Mg5HgS6 (P3m1)

This crystal was derived from Cd5HgSe6 (P3m1; itself made from CdSe by substitution) by replacing Se by S, then replacing Cd by Mg.

Our DFT code relaxed the cell in PBEsol, with our DFT code's soft PAW datasets, plane waves to 420 eV, Gaussian smearing of 0.02 eV. That geometry also served for the hybrid HSE06@PBE (GPAW). A copy was also relaxed with the machine-learned potential PET-OMat-S.

Computing times, on virtual CPUs of a shared Intel Xeon (Granite Rapids) server
Method | k-points | One run
PBEsol (our DFT code) | 8×8×2 | 92 s on 1 CPU
HSE06@PBE (GPAW) | 4×4×1 | not given
PET-OMat-S | n/a | 1.1 s on 1 CPU
One run is the wall time to compute the 12-atom cell from scratch, at fixed geometry with those k-points, plus any analysis of its bands, orbitals and charges, which differs between methods.

Spin-orbit coupling is left out of the properties listed below, though the crystal holds Hg. The formation energy's elemental references include the S8 molecule.

Property | Method and value
Band gap (eV) | PBEsol gives 1.35, HSE06@PBE gives 2.40
Formation energy (eV/atom) | PBEsol gives −1.220, PET-OMat-S gives −1.205
Volume per atom (Å³) | PBEsol gives 23.01, PET-OMat-S gives 23.71
Bulk modulus (GPa) | PET-OMat-S gives 54
Harmonic-mean electron mass (m_e) | PBEsol gives 0.230
Harmonic-mean hole mass (m_e) | PBEsol gives 0.47

In PBEsol the gap is direct; the valence edge is mainly S p; the conduction edge is mainly Hg s and S s.

At 0 K, PET-OMat-S finds no imaginary vibration in a supercell of 48 atoms.

The crystal is trigonal (P3m1). Its primitive cell in fractional coordinates:
a, b, c = 4.052, 4.052, 19.423 Å; α, β, γ = 90°, 90°, 120°
S 0 0 0.2938
S 0.6667 0.3333 0.1295
S 0 0 0.6225
S 0.6667 0.3333 0.4582
S 0 0 0.9661
S 0.6667 0.3333 0.7872
Mg 0 0 0.1676
Mg 0.6667 0.3333 0.3319
Mg 0 0 0.4963
Mg 0.6667 0.3333 0.6604
Mg 0.6667 0.3333 0.0031
Hg 0 0 0.8353

Mg has 4 S at 2.45 to 2.46 Å; Hg has 4 S at 2.52 to 2.54 Å.